Relaxed structures: In2Ga3BAs6

In In2Ga3BAs6, every As atom was replaced by N, P or Sb. Each began in the structure of In2Ga3BAs6, and the atoms and the lattice relaxed within its symmetry.

In2Ga3BAs6 (Pmm2), relaxed in AM05 (VASP):
{"group": "Pmm2", "cell": {"a": 3.974, "b": 3.974, "c": 17.337}, "sites": [["As", "1a", 0, 0, 0.3518], ["As", "1a", 0, 0, 0.6414], ["As", "1a", 0, 0, 0.9967], ["As", "1d", 0.5, 0.5, 0.1877], ["As", "1d", 0.5, 0.5, 0.5168], ["As", "1d", 0.5, 0.5, 0.8057], ["B", "1b", 0, 0.5, 0.5791], ["Ga", "1b", 0, 0.5, 0.2693], ["Ga", "1c", 0.5, 0, 0.4339], ["Ga", "1c", 0.5, 0, 0.7244], ["In", "1b", 0, 0.5, 0.9017], ["In", "1c", 0.5, 0, 0.0918]]}

In2Ga3BAs6 (Pmm2), relaxed in vdW-DF3-opt2 (Quantum ESPRESSO):
{"group": "Pmm2", "cell": {"a": 4.0, "b": 4.0, "c": 17.467}, "sites": [["As", "1a", 0, 0, 0.3519], ["As", "1a", 0, 0, 0.6414], ["As", "1a", 0, 0, 0.9967], ["As", "1d", 0.5, 0.5, 0.1878], ["As", "1d", 0.5, 0.5, 0.5166], ["As", "1d", 0.5, 0.5, 0.8056], ["B", "1b", 0, 0.5, 0.579], ["Ga", "1b", 0, 0.5, 0.2694], ["Ga", "1c", 0.5, 0, 0.4339], ["Ga", "1c", 0.5, 0, 0.7243], ["In", "1b", 0, 0.5, 0.9016], ["In", "1c", 0.5, 0, 0.0918]]}

In2Ga3BAs6 (Pmm2), relaxed in r2SCAN+SOC (our DFT code):
{"group": "Pmm2", "cell": {"a": 3.977, "b": 3.977, "c": 17.358}, "sites": [["As", "1a", 0, 0, 0.0031], ["As", "1a", 0, 0, 0.3577], ["As", "1a", 0, 0, 0.6487], ["As", "1d", 0.5, 0.5, 0.194], ["As", "1d", 0.5, 0.5, 0.4843], ["As", "1d", 0.5, 0.5, 0.8122], ["B", "1c", 0.5, 0, 0.421], ["Ga", "1b", 0, 0.5, 0.275], ["Ga", "1b", 0, 0.5, 0.5669], ["Ga", "1c", 0.5, 0, 0.7309], ["In", "1b", 0, 0.5, 0.9081], ["In", "1c", 0.5, 0, 0.0981]]}

In2Ga3BAs6 (Pmm2), relaxed in HSE06 (our DFT code):
{"group": "Pmm2", "cell": {"a": 3.978, "b": 3.979, "c": 17.383}, "sites": [["As", "1a", 0, 0, 0.0032], ["As", "1a", 0, 0, 0.3579], ["As", "1a", 0, 0, 0.6488], ["As", "1d", 0.5, 0.5, 0.1935], ["As", "1d", 0.5, 0.5, 0.4837], ["As", "1d", 0.5, 0.5, 0.8129], ["B", "1c", 0.5, 0, 0.4208], ["Ga", "1b", 0, 0.5, 0.2749], ["Ga", "1b", 0, 0.5, 0.5666], ["Ga", "1c", 0.5, 0, 0.7313], ["In", "1b", 0, 0.5, 0.9085], ["In", "1c", 0.5, 0, 0.0979]]}

In2Ga3BAs6 (Pmm2), relaxed in PBE0+SOC (our DFT code):
{"group": "Pmm2", "cell": {"a": 3.972, "b": 3.973, "c": 17.388}, "sites": [["As", "1a", 0, 0, 0.0032], ["As", "1a", 0, 0, 0.3577], ["As", "1a", 0, 0, 0.6489], ["As", "1d", 0.5, 0.5, 0.1933], ["As", "1d", 0.5, 0.5, 0.4839], ["As", "1d", 0.5, 0.5, 0.813], ["B", "1c", 0.5, 0, 0.4208], ["Ga", "1b", 0, 0.5, 0.2747], ["Ga", "1b", 0, 0.5, 0.5668], ["Ga", "1c", 0.5, 0, 0.7314], ["In", "1b", 0, 0.5, 0.9085], ["In", "1c", 0.5, 0, 0.0978]]}

In2Ga3BAs6 (Pmm2), relaxed in optB88-vdW (CP2K):
{"group": "Pmm2", "cell": {"a": 4.048, "b": 4.048, "c": 17.663}, "sites": [["As", "1a", 0, 0, 0.0033], ["As", "1a", 0, 0, 0.3578], ["As", "1a", 0, 0, 0.6488], ["As", "1d", 0.5, 0.5, 0.1936], ["As", "1d", 0.5, 0.5, 0.4836], ["As", "1d", 0.5, 0.5, 0.813], ["B", "1c", 0.5, 0, 0.4207], ["Ga", "1b", 0, 0.5, 0.2747], ["Ga", "1b", 0, 0.5, 0.5665], ["Ga", "1c", 0.5, 0, 0.7317], ["In", "1b", 0, 0.5, 0.9085], ["In", "1c", 0.5, 0, 0.098]]}

In2Ga3BN6 (Pmm2), unstable to distortion according to a learned potential, relaxed in PBEsol (our DFT code):
{"group": "Pmm2", "cell": {"a": 3.145, "b": 3.146, "c": 13.984}, "sites": [["B", "1c", 0.5, 0, 0.4229], ["Ga", "1b", 0, 0.5, 0.286], ["Ga", "1b", 0, 0.5, 0.5597], ["Ga", "1c", 0.5, 0, 0.7226], ["In", "1b", 0, 0.5, 0.9042], ["In", "1c", 0.5, 0, 0.1045], ["N", "1a", 0, 0, 0.0043], ["N", "1a", 0, 0, 0.368], ["N", "1a", 0, 0, 0.641], ["N", "1d", 0.5, 0.5, 0.2057], ["N", "1d", 0.5, 0.5, 0.478], ["N", "1d", 0.5, 0.5, 0.803]]}

In2Ga3BN6 (Pmm2), unstable to distortion according to a learned potential, relaxed in r2SCAN+SOC (our DFT code):
{"group": "Pmm2", "cell": {"a": 3.151, "b": 3.152, "c": 13.996}, "sites": [["B", "1c", 0.5, 0, 0.4231], ["Ga", "1b", 0, 0.5, 0.2858], ["Ga", "1b", 0, 0.5, 0.5602], ["Ga", "1c", 0.5, 0, 0.7225], ["In", "1b", 0, 0.5, 0.904], ["In", "1c", 0.5, 0, 0.1044], ["N", "1a", 0, 0, 0.0042], ["N", "1a", 0, 0, 0.3672], ["N", "1a", 0, 0, 0.6412], ["N", "1d", 0.5, 0.5, 0.2057], ["N", "1d", 0.5, 0.5, 0.479], ["N", "1d", 0.5, 0.5, 0.8027]]}

In2Ga3BN6 (Pmm2), unstable to distortion according to a learned potential, relaxed in HSE06 (our DFT code):
{"group": "Pmm2", "cell": {"a": 3.147, "b": 3.148, "c": 13.954}, "sites": [["B", "1c", 0.5, 0, 0.4228], ["Ga", "1b", 0, 0.5, 0.2857], ["Ga", "1b", 0, 0.5, 0.5599], ["Ga", "1c", 0.5, 0, 0.7229], ["In", "1b", 0, 0.5, 0.9044], ["In", "1c", 0.5, 0, 0.1042], ["N", "1a", 0, 0, 0.0043], ["N", "1a", 0, 0, 0.3672], ["N", "1a", 0, 0, 0.6413], ["N", "1d", 0.5, 0.5, 0.205], ["N", "1d", 0.5, 0.5, 0.4785], ["N", "1d", 0.5, 0.5, 0.8036]]}

In2Ga3BN6 (Pmm2), unstable to distortion according to a learned potential, relaxed in optB88-vdW (CP2K):
{"group": "Pmm2", "cell": {"a": 3.192, "b": 3.193, "c": 14.22}, "sites": [["B", "1c", 0.5, 0, 0.423], ["Ga", "1b", 0, 0.5, 0.2846], ["Ga", "1b", 0, 0.5, 0.5612], ["Ga", "1c", 0.5, 0, 0.7233], ["In", "1b", 0, 0.5, 0.9041], ["In", "1c", 0.5, 0, 0.1038], ["N", "1a", 0, 0, 0.0039], ["N", "1a", 0, 0, 0.3672], ["N", "1a", 0, 0, 0.6421], ["N", "1d", 0.5, 0.5, 0.2049], ["N", "1d", 0.5, 0.5, 0.4789], ["N", "1d", 0.5, 0.5, 0.8031]]}

In2Ga3BP6 (Pmm2), relaxed in r2SCAN+SOC (our DFT code):
{"group": "Pmm2", "cell": {"a": 3.819, "b": 3.819, "c": 16.757}, "sites": [["B", "1c", 0.5, 0, 0.4213], ["Ga", "1b", 0, 0.5, 0.2764], ["Ga", "1b", 0, 0.5, 0.566], ["Ga", "1c", 0.5, 0, 0.7298], ["In", "1b", 0, 0.5, 0.9075], ["In", "1c", 0.5, 0, 0.0989], ["P", "1a", 0, 0, 0.0032], ["P", "1a", 0, 0, 0.3591], ["P", "1a", 0, 0, 0.6477], ["P", "1d", 0.5, 0.5, 0.1956], ["P", "1d", 0.5, 0.5, 0.4835], ["P", "1d", 0.5, 0.5, 0.8108]]}

In2Ga3BP6 (Pmm2), relaxed in HSE06 (our DFT code):
{"group": "Pmm2", "cell": {"a": 3.819, "b": 3.819, "c": 16.772}, "sites": [["B", "1c", 0.5, 0, 0.4211], ["Ga", "1b", 0, 0.5, 0.2763], ["Ga", "1b", 0, 0.5, 0.5657], ["Ga", "1c", 0.5, 0, 0.7301], ["In", "1b", 0, 0.5, 0.9079], ["In", "1c", 0.5, 0, 0.0988], ["P", "1a", 0, 0, 0.0034], ["P", "1a", 0, 0, 0.3593], ["P", "1a", 0, 0, 0.6478], ["P", "1d", 0.5, 0.5, 0.1951], ["P", "1d", 0.5, 0.5, 0.4829], ["P", "1d", 0.5, 0.5, 0.8116]]}

In2Ga3BP6 (Pmm2), relaxed in PBE0+SOC (our DFT code):
{"group": "Pmm2", "cell": {"a": 3.814, "b": 3.814, "c": 16.772}, "sites": [["B", "1c", 0.5, 0, 0.4211], ["Ga", "1b", 0, 0.5, 0.2761], ["Ga", "1b", 0, 0.5, 0.5659], ["Ga", "1c", 0.5, 0, 0.7303], ["In", "1b", 0, 0.5, 0.908], ["In", "1c", 0.5, 0, 0.0987], ["P", "1a", 0, 0, 0.0033], ["P", "1a", 0, 0, 0.3591], ["P", "1a", 0, 0, 0.6479], ["P", "1d", 0.5, 0.5, 0.1949], ["P", "1d", 0.5, 0.5, 0.483], ["P", "1d", 0.5, 0.5, 0.8117]]}

In2Ga3BP6 (Pmm2), relaxed in optB88-vdW (CP2K):
{"group": "Pmm2", "cell": {"a": 3.865, "b": 3.866, "c": 16.968}, "sites": [["B", "1b", 0, 0.5, 0.579], ["Ga", "1b", 0, 0.5, 0.2697], ["Ga", "1c", 0.5, 0, 0.4346], ["Ga", "1c", 0.5, 0, 0.7238], ["In", "1b", 0, 0.5, 0.901], ["In", "1c", 0.5, 0, 0.0921], ["P", "1a", 0, 0, 0.3524], ["P", "1a", 0, 0, 0.6407], ["P", "1a", 0, 0, 0.9965], ["P", "1d", 0.5, 0.5, 0.1886], ["P", "1d", 0.5, 0.5, 0.5173], ["P", "1d", 0.5, 0.5, 0.8045]]}

In2Ga3BSb6 (Pmm2), relaxed in AM05 (VASP):
{"group": "Pmm2", "cell": {"a": 4.296, "b": 4.297, "c": 18.626}, "sites": [["B", "1b", 0, 0.5, 0.5795], ["Ga", "1b", 0, 0.5, 0.2679], ["Ga", "1c", 0.5, 0, 0.4334], ["Ga", "1c", 0.5, 0, 0.7257], ["In", "1b", 0, 0.5, 0.9026], ["In", "1c", 0.5, 0, 0.0909], ["Sb", "1a", 0, 0, 0.3509], ["Sb", "1a", 0, 0, 0.6427], ["Sb", "1a", 0, 0, 0.9967], ["Sb", "1d", 0.5, 0.5, 0.1856], ["Sb", "1d", 0.5, 0.5, 0.5163], ["Sb", "1d", 0.5, 0.5, 0.8077]]}

In2Ga3BSb6 (Pmm2), relaxed in vdW-DF3-opt2 (Quantum ESPRESSO):
{"group": "Pmm2", "cell": {"a": 4.316, "b": 4.316, "c": 18.734}, "sites": [["B", "1b", 0, 0.5, 0.5794], ["Ga", "1b", 0, 0.5, 0.2682], ["Ga", "1c", 0.5, 0, 0.4335], ["Ga", "1c", 0.5, 0, 0.7255], ["In", "1b", 0, 0.5, 0.9024], ["In", "1c", 0.5, 0, 0.091], ["Sb", "1a", 0, 0, 0.3511], ["Sb", "1a", 0, 0, 0.6426], ["Sb", "1a", 0, 0, 0.9967], ["Sb", "1d", 0.5, 0.5, 0.1858], ["Sb", "1d", 0.5, 0.5, 0.5162], ["Sb", "1d", 0.5, 0.5, 0.8074]]}

In2Ga3BSb6 (Pmm2), relaxed in r2SCAN+SOC (our DFT code):
{"group": "Pmm2", "cell": {"a": 4.308, "b": 4.308, "c": 18.673}, "sites": [["B", "1c", 0.5, 0, 0.4205], ["Ga", "1b", 0, 0.5, 0.2736], ["Ga", "1b", 0, 0.5, 0.5673], ["Ga", "1c", 0.5, 0, 0.7323], ["In", "1b", 0, 0.5, 0.9091], ["In", "1c", 0.5, 0, 0.0971], ["Sb", "1a", 0, 0, 0.0031], ["Sb", "1a", 0, 0, 0.3563], ["Sb", "1a", 0, 0, 0.6496], ["Sb", "1d", 0.5, 0.5, 0.1918], ["Sb", "1d", 0.5, 0.5, 0.4848], ["Sb", "1d", 0.5, 0.5, 0.8144]]}

In2Ga3BSb6 (Pmm2), relaxed in HSE06 (our DFT code):
{"group": "Pmm2", "cell": {"a": 4.301, "b": 4.301, "c": 18.674}, "sites": [["B", "1c", 0.5, 0, 0.4204], ["Ga", "1b", 0, 0.5, 0.2733], ["Ga", "1b", 0, 0.5, 0.5673], ["Ga", "1c", 0.5, 0, 0.7327], ["In", "1b", 0, 0.5, 0.9094], ["In", "1c", 0.5, 0, 0.0969], ["Sb", "1a", 0, 0, 0.0032], ["Sb", "1a", 0, 0, 0.3563], ["Sb", "1a", 0, 0, 0.6498], ["Sb", "1d", 0.5, 0.5, 0.1913], ["Sb", "1d", 0.5, 0.5, 0.4844], ["Sb", "1d", 0.5, 0.5, 0.815]]}

In2Ga3BSb6 (Pmm2), relaxed in optB88-vdW (CP2K):
{"group": "Pmm2", "cell": {"a": 4.383, "b": 4.388, "c": 19.016}, "sites": [["B", "1c", 0.5, 0, 0.4204], ["Ga", "1b", 0, 0.5, 0.2746], ["Ga", "1b", 0, 0.5, 0.5665], ["Ga", "1c", 0.5, 0, 0.7323], ["In", "1b", 0, 0.5, 0.9091], ["In", "1c", 0.5, 0, 0.0974], ["Sb", "1a", 0, 0, 0.0032], ["Sb", "1a", 0, 0, 0.3568], ["Sb", "1a", 0, 0, 0.649], ["Sb", "1d", 0.5, 0.5, 0.1922], ["Sb", "1d", 0.5, 0.5, 0.4841], ["Sb", "1d", 0.5, 0.5, 0.8145]]}

In2Ga3BP6 (Pmm2), held on the lattice of In2Ga3BAs6, relaxed in r2SCAN+SOC (our DFT code):
{"group": "Pmm2", "cell": {"a": 3.977, "b": 3.977, "c": 17.359}, "sites": [["B", "1c", 0.5, 0, 0.4211], ["Ga", "1b", 0, 0.5, 0.2751], ["Ga", "1b", 0, 0.5, 0.5669], ["Ga", "1c", 0.5, 0, 0.7308], ["In", "1b", 0, 0.5, 0.908], ["In", "1c", 0.5, 0, 0.0981], ["P", "1a", 0, 0, 0.0031], ["P", "1a", 0, 0, 0.3575], ["P", "1a", 0, 0, 0.6487], ["P", "1d", 0.5, 0.5, 0.1941], ["P", "1d", 0.5, 0.5, 0.4847], ["P", "1d", 0.5, 0.5, 0.812]]}

In2Ga3BP6 (Pmm2), held on the lattice of In2Ga3BAs6, relaxed in HSE06 (our DFT code):
{"group": "Pmm2", "cell": {"a": 3.978, "b": 3.979, "c": 17.383}, "sites": [["B", "1c", 0.5, 0, 0.4209], ["Ga", "1b", 0, 0.5, 0.2749], ["Ga", "1b", 0, 0.5, 0.5667], ["Ga", "1c", 0.5, 0, 0.7312], ["In", "1b", 0, 0.5, 0.9084], ["In", "1c", 0.5, 0, 0.0979], ["P", "1a", 0, 0, 0.0032], ["P", "1a", 0, 0, 0.3577], ["P", "1a", 0, 0, 0.6488], ["P", "1d", 0.5, 0.5, 0.1936], ["P", "1d", 0.5, 0.5, 0.484], ["P", "1d", 0.5, 0.5, 0.8128]]}

In2Ga3BP6 (Pmm2), held on the lattice of In2Ga3BAs6, relaxed in optB88-vdW (CP2K):
{"group": "Pmm2", "cell": {"a": 4.047, "b": 4.049, "c": 17.661}, "sites": [["B", "1c", 0.5, 0, 0.4207], ["Ga", "1b", 0, 0.5, 0.2747], ["Ga", "1b", 0, 0.5, 0.5666], ["Ga", "1c", 0.5, 0, 0.7317], ["In", "1b", 0, 0.5, 0.9085], ["In", "1c", 0.5, 0, 0.098], ["P", "1a", 0, 0, 0.0032], ["P", "1a", 0, 0, 0.3575], ["P", "1a", 0, 0, 0.6488], ["P", "1d", 0.5, 0.5, 0.1937], ["P", "1d", 0.5, 0.5, 0.4839], ["P", "1d", 0.5, 0.5, 0.8128]]}
